Relaxed structures: WSSe

In a sheet of WSSe, one S atom in 12 was replaced by P or Br. All runs used one cell of 36 atoms, in which the atoms and the in-plane lattice relaxed.

P substituting for S in a sheet of WSSe, 1 in 12, spin-polarized, relaxed in PBEsol (VASP):
36
Lattice="5.5742 -9.6548 0 5.5742 9.6548 0 0 0 16.2697" pbc="T T F"
Se 4.646 -4.832 6.515
Se 1.865 -3.223 6.518
Se 7.43 -3.218 6.51
Se 4.643 -1.619 6.518
Se 10.209 -1.604 6.518
Se 1.856 0 6.541
Se 7.425 0 6.515
Se 4.643 1.619 6.518
Se 10.209 1.604 6.518
Se 1.865 3.223 6.518
Se 7.43 3.218 6.51
Se 4.646 4.832 6.515
W 6.491 -8.029 8.239
W 6.506 -4.822 8.22
W 3.721 -3.231 8.227
W 9.282 -3.216 8.22
W 6.503 -1.616 8.22
W 3.734 0 8.239
W 9.274 0 8.227
W 6.503 1.616 8.22
W 3.721 3.231 8.227
W 9.282 3.216 8.22
W 6.506 4.822 8.22
W 6.491 8.029 8.239
P 1.856 0 9.719
S 7.439 -6.417 9.755
S 4.65 -4.839 9.752
S 7.43 -3.218 9.752
S 4.656 -1.626 9.755
S 10.196 -1.611 9.755
S 7.417 0 9.752
S 4.656 1.626 9.755
S 10.196 1.611 9.755
S 7.43 3.218 9.752
S 4.65 4.839 9.752
S 7.439 6.417 9.755

Br substituting for S in a sheet of WSSe, 1 in 12, relaxed in PBEsol (VASP):
36
Lattice="5.5577 -9.6263 0 5.5577 9.6263 0 0 0 16.2697" pbc="T T F"
Se 4.639 -8.015 6.492
Se 7.398 -6.422 6.492
Se 4.624 -4.803 6.506
Se 7.408 -3.209 6.495
Se 4.631 -1.593 6.492
Se 7.42 0 6.506
Se 4.631 1.593 6.492
Se 7.408 3.209 6.495
Se 4.624 4.803 6.506
Se 7.398 6.422 6.492
Se 4.639 8.015 6.492
Se 1.851 0 6.582
W 6.449 -7.966 8.228
W 6.487 -4.818 8.211
W 3.686 -3.179 8.216
W 9.263 -3.202 8.211
W 6.475 -1.606 8.211
W 3.768 0 8.228
W 9.295 0 8.216
W 6.475 1.606 8.211
W 3.686 3.179 8.216
W 9.263 3.202 8.211
W 6.487 4.818 8.211
W 6.449 7.966 8.228
S 4.622 -4.801 9.734
S 7.408 -3.209 9.74
S 7.422 0 9.734
S 7.408 3.209 9.74
S 4.622 4.801 9.734
S 7.404 -6.39 9.766
S 4.655 -1.615 9.766
S 10.166 -1.622 9.766
S 4.655 1.615 9.766
S 10.166 1.622 9.766
S 7.404 6.39 9.766
Br 1.851 0 10.022
